Relaxed structures: Pt2Ni3Si2

In Pt2Ni3Si2, a fraction x of the Ni atoms was replaced by Fe. Every composition used one cell of 7 atoms with 3 of these sites, and the atoms and the lattice relaxed.

Pt2Ni3Si2 (C2/m), relaxed in PBEsol (our DFT code):
{"group": "C2/m", "cell": {"a": 8.128, "b": 3.642, "c": 6.104, "beta": 108.83}, "sites": [["Ni", "2a", 0, 0, 0], ["Ni", "4i", 0.1259, 0, 0.4339], ["Pt", "4i", 0.1325, 0.5, 0.781], ["Si", "4i", 0.1655, 0.5, 0.2117]]}

Pt2Ni3Si2 (C2/m), relaxed in r2SCAN-L (VASP):
{"group": "C2/m", "cell": {"a": 8.235, "b": 3.65, "c": 6.206, "beta": 109.34}, "sites": [["Ni", "2a", 0, 0, 0], ["Ni", "4i", 0.1256, 0, 0.4339], ["Pt", "4i", 0.1364, 0.5, 0.787], ["Si", "4i", 0.1629, 0.5, 0.2158]]}

Pt2Ni3Si2 (C2/m), relaxed in HSE06 (our DFT code):
{"group": "C2/m", "cell": {"a": 8.238, "b": 3.58, "c": 6.206, "beta": 110.43}, "sites": [["Ni", "2a", 0, 0, 0], ["Ni", "4i", 0.123, 0, 0.4346], ["Pt", "4i", 0.1443, 0.5, 0.7977], ["Si", "4i", 0.1594, 0.5, 0.2222]]}

Pt2FeNi2Si2 (C2/m), spin-polarized, relaxed in PBEsol (our DFT code):
{"group": "C2/m", "cell": {"a": 8.052, "b": 3.702, "c": 6.068, "beta": 107.9}, "sites": [["Fe", "2a", 0, 0, 0], ["Ni", "4i", 0.1266, 0, 0.4327], ["Pt", "4i", 0.125, 0.5, 0.7694], ["Si", "4i", 0.1717, 0.5, 0.204]]}

Pt2FeNi2Si2 (C2/m), spin-polarized, relaxed in HSE06 (our DFT code):
{"group": "C2/m", "cell": {"a": 8.128, "b": 3.732, "c": 6.107, "beta": 105.16}, "sites": [["Fe", "2a", 0, 0, 0], ["Ni", "4i", 0.1277, 0, 0.4303], ["Pt", "4i", 0.1231, 0.5, 0.7764], ["Si", "4i", 0.18, 0.5, 0.2236]]}

Pt2Fe2NiSi2 (Cm), spin-polarized, relaxed in PBEsol (our DFT code):
{"group": "Cm", "cell": {"a": 8.037, "b": 3.761, "c": 6.035, "beta": 108.06}, "sites": [["Fe", "2a", 0.0017, 0, 0.9942], ["Fe", "2a", 0.3735, 0.5, 0.5708], ["Ni", "2a", 0.13, 0, 0.4354], ["Pt", "2a", 0.1182, 0.5, 0.7601], ["Pt", "2a", 0.3796, 0, 0.2369], ["Si", "2a", 0.1731, 0.5, 0.1918], ["Si", "2a", 0.3239, 0, 0.8109]]}

Pt2Fe2NiSi2 (Cm), spin-polarized, relaxed in HSE06 (our DFT code):
{"group": "Cm", "cell": {"a": 8.003, "b": 3.858, "c": 6.191, "beta": 105.36}, "sites": [["Fe", "2a", 0.0012, 0, 0.9976], ["Fe", "2a", 0.374, 0.5, 0.5688], ["Ni", "2a", 0.1347, 0, 0.4336], ["Pt", "2a", 0.1131, 0.5, 0.766], ["Pt", "2a", 0.3844, 0, 0.2251], ["Si", "2a", 0.1855, 0.5, 0.2002], ["Si", "2a", 0.3072, 0, 0.8086]]}

Pt2Fe3Si2 (C2/m), spin-polarized, relaxed in PBEsol (our DFT code):
{"group": "C2/m", "cell": {"a": 8.068, "b": 3.751, "c": 6.076, "beta": 108.61}, "sites": [["Fe", "2a", 0, 0, 0], ["Fe", "4i", 0.1313, 0, 0.4335], ["Pt", "4i", 0.117, 0.5, 0.7605], ["Si", "4i", 0.1751, 0.5, 0.1869]]}

Pt2Fe3Si2 (C2/m), spin-polarized, relaxed in HSE06 (our DFT code) (doubtful: it relaxed to a cell whose proportions differ from the given one's by over 8%):
{"group": "C2/m", "cell": {"a": 7.797, "b": 4.013, "c": 6.459, "beta": 111.18}, "sites": [["Fe", "2a", 0, 0, 0], ["Fe", "4i", 0.1425, 0, 0.4243], ["Pt", "4i", 0.0964, 0.5, 0.7644], ["Si", "4i", 0.2065, 0.5, 0.1753]]}
